Relaxed structures: In5AlAs3Bi3

A uniaxial stress strained In5AlAs3Bi3 along [11-20]. Positive strain is tensile. The atoms and the rest of the lattice relaxed, so that the only stress is the imposed one.

In5AlAs3Bi3 (P3m1), relaxed in N12 (VASP):
{"group": "P3m1", "cell": {"a": 4.491, "c": 22.109}, "sites": [["Al", "1b", "1/3", "2/3", 0.0482], ["As", "1a", 0, 0, 0.4994], ["As", "1b", "1/3", "2/3", 0.1588], ["As", "1c", "2/3", "1/3", 0.8395], ["Bi", "1a", 0, 0, 0.0069], ["Bi", "1b", "1/3", "2/3", 0.6669], ["Bi", "1c", "2/3", "1/3", 0.3266], ["In", "1a", 0, 0, 0.3802], ["In", "1a", 0, 0, 0.8744], ["In", "1b", "1/3", "2/3", 0.5345], ["In", "1c", "2/3", "1/3", 0.1939], ["In", "1c", "2/3", "1/3", 0.7207]]}

In5AlAs3Bi3 (P3m1), -1% uniaxial strain along [11-20], relaxed in r2SCAN (our DFT code):
{"group": "Cm", "cell": {"a": 7.821, "b": 4.454, "c": 22.143, "beta": 90.28}, "sites": [["Al", "2a", 0.1673, 0.5, 0.9518], ["As", "2a", 0.1662, 0.5, 0.8406], ["As", "2a", 0.3326, 0, 0.1613], ["As", "2a", 0.4995, 0.5, 0.5009], ["Bi", "2a", 0.1661, 0.5, 0.3336], ["Bi", "2a", 0.3329, 0, 0.6728], ["Bi", "2a", 0.4996, 0.5, 0.9934], ["In", "2a", 0.0002, 0, 0.1251], ["In", "2a", 0.0009, 0, 0.6203], ["In", "2a", 0.167, 0.5, 0.4653], ["In", "2a", 0.3338, 0, 0.8042], ["In", "2a", 0.334, 0, 0.2806]]}

In5AlAs3Bi3 (P3m1), -1% uniaxial strain along [11-20], relaxed in PBEsol (our DFT code):
{"group": "Cm", "cell": {"a": 7.794, "b": 4.435, "c": 22.05, "beta": 90.32}, "sites": [["Al", "2a", 0.1672, 0.5, 0.9518], ["As", "2a", 0.166, 0.5, 0.8401], ["As", "2a", 0.3324, 0, 0.161], ["As", "2a", 0.4988, 0.5, 0.5006], ["Bi", "2a", 0.1667, 0.5, 0.3337], ["Bi", "2a", 0.3327, 0, 0.6732], ["Bi", "2a", 0.4995, 0.5, 0.9937], ["In", "2a", 0.0001, 0, 0.1255], ["In", "2a", 0.0013, 0, 0.62], ["In", "2a", 0.1665, 0.5, 0.4654], ["In", "2a", 0.3337, 0, 0.8049], ["In", "2a", 0.3351, 0, 0.2802]]}

In5AlAs3Bi3 (P3m1), -2% uniaxial strain along [11-20], relaxed in r2SCAN (our DFT code) (doubtful: two programs disagree under PBEsol):
{"group": "Cm", "cell": {"a": 7.859, "b": 4.409, "c": 22.177, "beta": 90.57}, "sites": [["Al", "2a", 0.1675, 0.5, 0.9518], ["As", "2a", 0.1654, 0.5, 0.8407], ["As", "2a", 0.3318, 0, 0.1614], ["As", "2a", 0.4982, 0.5, 0.5008], ["Bi", "2a", 0.1662, 0.5, 0.3336], ["Bi", "2a", 0.3321, 0, 0.673], ["Bi", "2a", 0.4989, 0.5, 0.9935], ["In", "2a", 0.0004, 0, 0.1251], ["In", "2a", 0.0024, 0, 0.62], ["In", "2a", 0.1668, 0.5, 0.4651], ["In", "2a", 0.3339, 0, 0.8043], ["In", "2a", 0.3365, 0, 0.2805]]}

In5AlAs3Bi3 (P3m1), -2% uniaxial strain along [11-20], relaxed in PBEsol (our DFT code) (doubtful: two programs disagree under PBEsol):
{"group": "Cm", "cell": {"a": 7.82, "b": 4.39, "c": 22.128, "beta": 90.51}, "sites": [["Al", "2a", 0.1678, 0.5, 0.9519], ["As", "2a", 0.1657, 0.5, 0.8406], ["As", "2a", 0.3315, 0, 0.1611], ["As", "2a", 0.4981, 0.5, 0.5008], ["Bi", "2a", 0.1659, 0.5, 0.334], ["Bi", "2a", 0.332, 0, 0.6734], ["Bi", "2a", 0.4989, 0.5, 0.9938], ["In", "2a", 0.0004, 0, 0.1251], ["In", "2a", 0.0022, 0, 0.6197], ["In", "2a", 0.167, 0.5, 0.4653], ["In", "2a", 0.3346, 0, 0.8046], ["In", "2a", 0.3359, 0, 0.2798]]}

In5AlAs3Bi3 (P3m1), -3% uniaxial strain along [11-20], relaxed in r2SCAN (our DFT code):
{"group": "Cm", "cell": {"a": 7.886, "b": 4.364, "c": 22.219, "beta": 90.84}, "sites": [["Al", "2a", 0.1679, 0.5, 0.9517], ["As", "2a", 0.1647, 0.5, 0.8409], ["As", "2a", 0.331, 0, 0.1615], ["As", "2a", 0.4975, 0.5, 0.5009], ["Bi", "2a", 0.166, 0.5, 0.3338], ["Bi", "2a", 0.3318, 0, 0.6732], ["Bi", "2a", 0.4983, 0.5, 0.9937], ["In", "2a", 0.0005, 0, 0.125], ["In", "2a", 0.0033, 0, 0.6199], ["In", "2a", 0.167, 0.5, 0.4649], ["In", "2a", 0.3342, 0, 0.8042], ["In", "2a", 0.3376, 0, 0.2803]]}

In5AlAs3Bi3 (P3m1), -3% uniaxial strain along [11-20], relaxed in PBEsol (our DFT code):
{"group": "Cm", "cell": {"a": 7.854, "b": 4.345, "c": 22.221, "beta": 90.64}, "sites": [["Al", "2a", 0.1681, 0.5, 0.9518], ["As", "2a", 0.165, 0.5, 0.841], ["As", "2a", 0.33, 0, 0.161], ["As", "2a", 0.4973, 0.5, 0.501], ["Bi", "2a", 0.1649, 0.5, 0.3343], ["Bi", "2a", 0.3315, 0, 0.6739], ["Bi", "2a", 0.4978, 0.5, 0.9938], ["In", "2a", 0.0004, 0, 0.1246], ["In", "2a", 0.0041, 0, 0.6193], ["In", "2a", 0.1679, 0.5, 0.4653], ["In", "2a", 0.3354, 0, 0.8049], ["In", "2a", 0.3375, 0, 0.2791]]}

In5AlAs3Bi3 (P3m1), -3% uniaxial strain along [11-20], relaxed in N12 (VASP):
{"group": "Cm", "cell": {"a": 7.874, "b": 4.356, "c": 22.333, "beta": 90.58}, "sites": [["Al", "2a", 0.1688, 0.5, 0.9516], ["As", "2a", 0.165, 0.5, 0.8423], ["As", "2a", 0.3299, 0, 0.1605], ["As", "2a", 0.4971, 0.5, 0.5012], ["Bi", "2a", 0.1645, 0.5, 0.3338], ["Bi", "2a", 0.3314, 0, 0.6745], ["Bi", "2a", 0.4986, 0.5, 0.9933], ["In", "2a", 0.0001, 0, 0.1244], ["In", "2a", 0.0046, 0, 0.6189], ["In", "2a", 0.1674, 0.5, 0.4655], ["In", "2a", 0.335, 0, 0.8063], ["In", "2a", 0.3377, 0, 0.2778]]}

In5AlAs3Bi3 (P3m1), -3% uniaxial strain along [11-20], other dimensions held, relaxed in r2SCAN (our DFT code):
{"group": "Cm", "cell": {"a": 7.792, "b": 4.364, "c": 22.102, "beta": 90.0}, "sites": [["Al", "2a", 0.1677, 0.5, 0.9518], ["As", "2a", 0.1668, 0.5, 0.8409], ["As", "2a", 0.3311, 0, 0.1614], ["As", "2a", 0.4986, 0.5, 0.5009], ["Bi", "2a", 0.1639, 0.5, 0.3339], ["Bi", "2a", 0.3309, 0, 0.6734], ["Bi", "2a", 0.4979, 0.5, 0.9937], ["In", "2a", 0.0007, 0, 0.1249], ["In", "2a", 0.0024, 0, 0.6198], ["In", "2a", 0.1682, 0.5, 0.4649], ["In", "2a", 0.3354, 0, 0.2802], ["In", "2a", 0.3365, 0, 0.8042]]}

In5AlAs3Bi3 (P3m1), -3% uniaxial strain along [11-20], other dimensions held, relaxed in PBEsol (our DFT code):
{"group": "Cm", "cell": {"a": 7.759, "b": 4.345, "c": 22.011, "beta": 90.0}, "sites": [["Al", "2a", 0.1683, 0.5, 0.9519], ["As", "2a", 0.1675, 0.5, 0.8408], ["As", "2a", 0.3303, 0, 0.1608], ["As", "2a", 0.4987, 0.5, 0.5008], ["Bi", "2a", 0.1624, 0.5, 0.3344], ["Bi", "2a", 0.3306, 0, 0.6739], ["Bi", "2a", 0.4982, 0.5, 0.9939], ["In", "2a", 0.0004, 0, 0.1248], ["In", "2a", 0.0026, 0, 0.6194], ["In", "2a", 0.1689, 0.5, 0.4653], ["In", "2a", 0.3343, 0, 0.2793], ["In", "2a", 0.3377, 0, 0.8048]]}
